Relaxed structures: HfTiS4

In HfTiS4, every S atom was replaced by O, Se or Te. Each began in the structure of HfTiS4, and the atoms and the lattice relaxed within its symmetry.

HfTiS4 (P-4m2), unstable to distortion according to a learned potential, relaxed in r2SCAN:
{"group": "P-4m2", "cell": {"a": 4.292, "c": 6.322}, "sites": [["Hf", "1c", 0.5, 0.5, 0.5], ["S", "2g", 0, 0.5, 0.1824], ["S", "2g", 0, 0.5, 0.6989], ["Ti", "1a", 0, 0, 0]]}

HfTiO4 (P-4m2), unstable to distortion according to a learned potential, relaxed in r2SCAN:
{"group": "P-4m2", "cell": {"a": 3.479, "c": 5.191}, "sites": [["Hf", "1c", 0.5, 0.5, 0.5], ["O", "2g", 0, 0.5, 0.1693], ["O", "2g", 0, 0.5, 0.6906], ["Ti", "1a", 0, 0, 0]]}

HfTiSe4 (P-4m2), unstable to distortion according to a learned potential, relaxed in r2SCAN:
{"group": "P-4m2", "cell": {"a": 4.526, "c": 6.634}, "sites": [["Hf", "1c", 0.5, 0.5, 0.5], ["Se", "2g", 0, 0.5, 0.1873], ["Se", "2g", 0, 0.5, 0.7011], ["Ti", "1a", 0, 0, 0]]}

HfTiTe4 (P-4m2), unstable to distortion according to a learned potential, relaxed in r2SCAN:
{"group": "P-4m2", "cell": {"a": 4.916, "c": 7.175}, "sites": [["Hf", "1c", 0.5, 0.5, 0.5], ["Te", "2g", 0, 0.5, 0.1946], ["Te", "2g", 0, 0.5, 0.7053], ["Ti", "1a", 0, 0, 0]]}

HfTiTe4 (P-4m2), unstable to distortion according to a learned potential, relaxed in PBEsol:
{"group": "P-4m2", "cell": {"a": 4.84, "c": 7.074}, "sites": [["Hf", "1c", 0.5, 0.5, 0.5], ["Te", "2g", 0, 0.5, 0.1998], ["Te", "2g", 0, 0.5, 0.7132], ["Ti", "1a", 0, 0, 0]]}
